Relaxed structures: PdNi2Ge4

In PdNi2Ge4, one Ni atom in 8 was replaced by Fe, Cu or Pt. All runs used one cell of 28 atoms, in which the atoms and the lattice relaxed.

PdNi2Ge4 (R-3m), relaxed in r2SCAN+SOC:
{"group": "R-3m", "cell": {"a": 3.81, "c": 25.367}, "sites": [["Ge", "6c", 0, 0, 0.1976], ["Ge", "6c", 0, 0, 0.3896], ["Ni", "6c", 0, 0, 0.1013], ["Pd", "3a", 0, 0, 0]]}

PdNi2Ge4 (R-3m), relaxed in HSE06:
{"group": "R-3m", "cell": {"a": 3.798, "c": 25.384}, "sites": [["Ge", "6c", 0, 0, 0.1975], ["Ge", "6c", 0, 0, 0.3895], ["Ni", "6c", 0, 0, 0.1014], ["Pd", "3a", 0, 0, 0]]}

PdNi2Ge4 (R-3m), relaxed in HSE12s:
{"group": "R-3m", "cell": {"a": 3.788, "c": 25.342}, "sites": [["Ge", "6c", 0, 0, 0.1975], ["Ge", "6c", 0, 0, 0.3898], ["Ni", "6c", 0, 0, 0.1015], ["Pd", "3a", 0, 0, 0]]}

Fe substituting for Ni in PdNi2Ge4 (R-3m), 1 in 8, relaxed in r2SCAN:
{"group": "R3m", "cell": {"a": 7.587, "c": 25.547}, "sites": [["Fe", "3a", 0, 0, 0.1011], ["Ge", "3a", 0, 0, 0.197], ["Ge", "3a", 0, 0, 0.3896], ["Ge", "3a", 0, 0, 0.6113], ["Ge", "3a", 0, 0, 0.8019], ["Ge", "9b", 0.0037, 0.5019, 0.8029], ["Ge", "9b", 0.1668, 0.3336, 0.5303], ["Ge", "9b", 0.1676, 0.3352, 0.9439], ["Ge", "9b", 0.1696, 0.3393, 0.7226], ["Ni", "3a", 0, 0, 0.8986], ["Ni", "9b", 0.0019, 0.501, 0.1012], ["Ni", "9b", 0.1674, 0.3349, 0.2326], ["Pd", "3a", 0, 0, 0.9986], ["Pd", "9b", 0.1673, 0.3346, 0.3338]]}

Fe substituting for Ni in PdNi2Ge4 (R-3m), 1 in 8, relaxed in PBEsol:
{"group": "R3m", "cell": {"a": 7.561, "c": 25.445}, "sites": [["Fe", "3a", 0, 0, 0.6007], ["Ge", "3a", 0, 0, 0.1122], ["Ge", "3a", 0, 0, 0.3015], ["Ge", "3a", 0, 0, 0.6972], ["Ge", "3a", 0, 0, 0.8885], ["Ge", "9b", 0.0039, 0.5019, 0.3026], ["Ge", "9b", 0.1668, 0.3336, 0.0305], ["Ge", "9b", 0.1676, 0.3352, 0.445], ["Ge", "9b", 0.1696, 0.3392, 0.2218], ["Ni", "3a", 0, 0, 0.3988], ["Ni", "9b", 0.0022, 0.5011, 0.6009], ["Ni", "9b", 0.1674, 0.3348, 0.7329], ["Pd", "3a", 0, 0, 0.4985], ["Pd", "9b", 0.1674, 0.3349, 0.8338]]}

Fe substituting for Ni in PdNi2Ge4 (R-3m), 1 in 8, relaxed in r2SCAN+SOC:
{"group": "R3m", "cell": {"a": 7.585, "c": 25.553}, "sites": [["Fe", "3a", 0, 0, 0.6011], ["Ge", "3a", 0, 0, 0.1113], ["Ge", "3a", 0, 0, 0.3018], ["Ge", "3a", 0, 0, 0.6969], ["Ge", "3a", 0, 0, 0.8895], ["Ge", "9b", 0.0037, 0.5019, 0.3029], ["Ge", "9b", 0.1668, 0.3336, 0.0302], ["Ge", "9b", 0.1676, 0.3351, 0.4441], ["Ge", "9b", 0.1698, 0.3396, 0.2226], ["Ni", "3a", 0, 0, 0.3986], ["Ni", "9b", 0.0021, 0.501, 0.6011], ["Ni", "9b", 0.1674, 0.3347, 0.7326], ["Pd", "3a", 0, 0, 0.4986], ["Pd", "9b", 0.1675, 0.3349, 0.8338]]}

Fe substituting for Ni in PdNi2Ge4 (R-3m), 1 in 8, relaxed in HSE06:
{"group": "R3m", "cell": {"a": 7.555, "c": 25.599}, "sites": [["Fe", "3a", 0, 0, 0.8987], ["Ge", "3a", 0, 0, 0.1984], ["Ge", "3a", 0, 0, 0.3885], ["Ge", "3a", 0, 0, 0.6098], ["Ge", "3a", 0, 0, 0.8028], ["Ge", "9b", 0.0007, 0.5003, 0.8034], ["Ge", "9b", 0.0023, 0.5012, 0.3894], ["Ge", "9b", 0.0071, 0.5036, 0.6108], ["Ge", "9b", 0.1688, 0.3376, 0.5304], ["Ni", "3a", 0, 0, 0.1013], ["Ni", "9b", 0.0021, 0.501, 0.1008], ["Ni", "9b", 0.1677, 0.3353, 0.2321], ["Pd", "3a", 0, 0, 0.0014], ["Pd", "9b", 0.0006, 0.5003, 0.9995]]}

Cu substituting for Ni in PdNi2Ge4 (R-3m), 1 in 8, relaxed in r2SCAN:
{"group": "R3m", "cell": {"a": 7.648, "c": 25.401}, "sites": [["Cu", "3a", 0, 0, 0.1003], ["Ge", "3a", 0, 0, 0.1991], ["Ge", "3a", 0, 0, 0.3909], ["Ge", "3a", 0, 0, 0.6125], ["Ge", "3a", 0, 0, 0.803], ["Ge", "9b", 0.0022, 0.5011, 0.6103], ["Ge", "9b", 0.0097, 0.5049, 0.3866], ["Ge", "9b", 0.1669, 0.3338, 0.5313], ["Ge", "9b", 0.1694, 0.3388, 0.1366], ["Ni", "3a", 0, 0, 0.8988], ["Ni", "9b", 0.1676, 0.3352, 0.2322], ["Ni", "9b", 0.1682, 0.3363, 0.4347], ["Pd", "3a", 0, 0, 0.0007], ["Pd", "9b", 0.0071, 0.5035, 0.9998]]}

Cu substituting for Ni in PdNi2Ge4 (R-3m), 1 in 8, relaxed in PBEsol:
{"group": "R3m", "cell": {"a": 7.623, "c": 25.297}, "sites": [["Cu", "3a", 0, 0, 0.1002], ["Ge", "3a", 0, 0, 0.1994], ["Ge", "3a", 0, 0, 0.3901], ["Ge", "3a", 0, 0, 0.6136], ["Ge", "3a", 0, 0, 0.8029], ["Ge", "9b", 0.0023, 0.5012, 0.6112], ["Ge", "9b", 0.0093, 0.5046, 0.3858], ["Ge", "9b", 0.1669, 0.3338, 0.5316], ["Ge", "9b", 0.1693, 0.3387, 0.1363], ["Ni", "3a", 0, 0, 0.8991], ["Ni", "9b", 0.1677, 0.3354, 0.2325], ["Ni", "9b", 0.1683, 0.3365, 0.4344], ["Pd", "3a", 0, 0, 0.0006], ["Pd", "9b", 0.0081, 0.5041, 0.9998]]}

Cu substituting for Ni in PdNi2Ge4 (R-3m), 1 in 8, relaxed in r2SCAN+SOC:
{"group": "R3m", "cell": {"a": 7.65, "c": 25.382}, "sites": [["Cu", "3a", 0, 0, 0.6004], ["Ge", "3a", 0, 0, 0.1122], ["Ge", "3a", 0, 0, 0.303], ["Ge", "3a", 0, 0, 0.6992], ["Ge", "3a", 0, 0, 0.8909], ["Ge", "9b", 0.0021, 0.501, 0.1102], ["Ge", "9b", 0.0096, 0.5048, 0.8869], ["Ge", "9b", 0.1669, 0.3338, 0.0314], ["Ge", "9b", 0.1694, 0.3388, 0.6365], ["Ni", "3a", 0, 0, 0.3988], ["Ni", "9b", 0.1675, 0.3351, 0.7322], ["Ni", "9b", 0.1681, 0.3361, 0.9347], ["Pd", "3a", 0, 0, 0.5007], ["Pd", "9b", 0.0065, 0.5033, 0.4998]]}

Cu substituting for Ni in PdNi2Ge4 (R-3m), 1 in 8, relaxed in HSE06:
{"group": "R3m", "cell": {"a": 7.628, "c": 25.423}, "sites": [["Cu", "3a", 0, 0, 0.1003], ["Ge", "3a", 0, 0, 0.1992], ["Ge", "3a", 0, 0, 0.3921], ["Ge", "3a", 0, 0, 0.6138], ["Ge", "3a", 0, 0, 0.8035], ["Ge", "9b", 0.0032, 0.5016, 0.6099], ["Ge", "9b", 0.0123, 0.5062, 0.3856], ["Ge", "9b", 0.1668, 0.3337, 0.5312], ["Ge", "9b", 0.1698, 0.3396, 0.137], ["Ni", "3a", 0, 0, 0.8987], ["Ni", "9b", 0.1683, 0.3366, 0.2324], ["Ni", "9b", 0.1689, 0.3378, 0.4346], ["Pd", "3a", 0, 0, 0.0008], ["Pd", "9b", 0.012, 0.506, 0.9998]]}

Pt substituting for Ni in PdNi2Ge4 (R-3m), 1 in 8, relaxed in r2SCAN:
{"group": "R3m", "cell": {"a": 7.666, "c": 25.579}, "sites": [["Ge", "3a", 0, 0, 0.2027], ["Ge", "3a", 0, 0, 0.3909], ["Ge", "3a", 0, 0, 0.6126], ["Ge", "3a", 0, 0, 0.8019], ["Ge", "9b", 0.0005, 0.5003, 0.6098], ["Ge", "9b", 0.0104, 0.5052, 0.3862], ["Ge", "9b", 0.1677, 0.3354, 0.5313], ["Ge", "9b", 0.1736, 0.3472, 0.1378], ["Ni", "3a", 0, 0, 0.8975], ["Ni", "9b", 0.1677, 0.3354, 0.4342], ["Ni", "9b", 0.1692, 0.3385, 0.2327], ["Pd", "3a", 0, 0, 0.9968], ["Pd", "9b", 0.0084, 0.5042, 0.9999], ["Pt", "3a", 0, 0, 0.1019]]}

Pt substituting for Ni in PdNi2Ge4 (R-3m), 1 in 8, relaxed in PBEsol:
{"group": "R3m", "cell": {"a": 7.641, "c": 25.473}, "sites": [["Ge", "3a", 0, 0, 0.1137], ["Ge", "3a", 0, 0, 0.3017], ["Ge", "3a", 0, 0, 0.7028], ["Ge", "3a", 0, 0, 0.8901], ["Ge", "9b", 0.0006, 0.5003, 0.1107], ["Ge", "9b", 0.0101, 0.505, 0.8852], ["Ge", "9b", 0.1678, 0.3355, 0.0316], ["Ge", "9b", 0.1738, 0.3476, 0.6375], ["Ni", "3a", 0, 0, 0.3978], ["Ni", "9b", 0.1679, 0.3358, 0.9339], ["Ni", "9b", 0.1694, 0.3389, 0.7329], ["Pd", "3a", 0, 0, 0.4969], ["Pd", "9b", 0.0096, 0.5048, 0.4998], ["Pt", "3a", 0, 0, 0.6016]]}

Pt substituting for Ni in PdNi2Ge4 (R-3m), 1 in 8, relaxed in r2SCAN+SOC:
{"group": "R3m", "cell": {"a": 7.666, "c": 25.57}, "sites": [["Ge", "3a", 0, 0, 0.1124], ["Ge", "3a", 0, 0, 0.3018], ["Ge", "3a", 0, 0, 0.7027], ["Ge", "3a", 0, 0, 0.8909], ["Ge", "9b", 0.0004, 0.5002, 0.1098], ["Ge", "9b", 0.0104, 0.5052, 0.8863], ["Ge", "9b", 0.1677, 0.3354, 0.0313], ["Ge", "9b", 0.1735, 0.347, 0.6379], ["Ni", "3a", 0, 0, 0.3975], ["Ni", "9b", 0.1676, 0.3352, 0.9342], ["Ni", "9b", 0.1692, 0.3385, 0.7327], ["Pd", "3a", 0, 0, 0.4968], ["Pd", "9b", 0.0082, 0.5041, 0.4999], ["Pt", "3a", 0, 0, 0.6018]]}

Pt substituting for Ni in PdNi2Ge4 (R-3m), 1 in 8, relaxed in HSE06:
{"group": "R3m", "cell": {"a": 7.641, "c": 25.585}, "sites": [["Ge", "3a", 0, 0, 0.1082], ["Ge", "3a", 0, 0, 0.2973], ["Ge", "3a", 0, 0, 0.698], ["Ge", "3a", 0, 0, 0.8868], ["Ge", "9b", 0.0023, 0.5011, 0.3022], ["Ge", "9b", 0.014, 0.507, 0.6954], ["Ge", "9b", 0.167, 0.3339, 0.2237], ["Ge", "9b", 0.1719, 0.3439, 0.4474], ["Ni", "3a", 0, 0, 0.6023], ["Ni", "9b", 0.0028, 0.5014, 0.3991], ["Ni", "9b", 0.006, 0.503, 0.6007], ["Pd", "3a", 0, 0, 0.5031], ["Pd", "9b", 0.1724, 0.3448, 0.8334], ["Pt", "3a", 0, 0, 0.3981]]}

Pt substituting for Ni in PdNi2Ge4 (R-3m), 1 in 8, relaxed in HSE12s:
{"group": "R3m", "cell": {"a": 7.619, "c": 25.551}, "sites": [["Ge", "3a", 0, 0, 0.198], ["Ge", "3a", 0, 0, 0.387], ["Ge", "3a", 0, 0, 0.608], ["Ge", "3a", 0, 0, 0.7973], ["Ge", "9b", 0.0023, 0.5012, 0.8022], ["Ge", "9b", 0.0144, 0.5072, 0.1953], ["Ge", "9b", 0.1669, 0.3338, 0.724], ["Ge", "9b", 0.1721, 0.3441, 0.9473], ["Ni", "3a", 0, 0, 0.1024], ["Ni", "9b", 0.0027, 0.5013, 0.8991], ["Ni", "9b", 0.006, 0.503, 0.1008], ["Pd", "3a", 0, 0, 0.003], ["Pd", "9b", 0.1723, 0.3445, 0.3335], ["Pt", "3a", 0, 0, 0.8979]]}
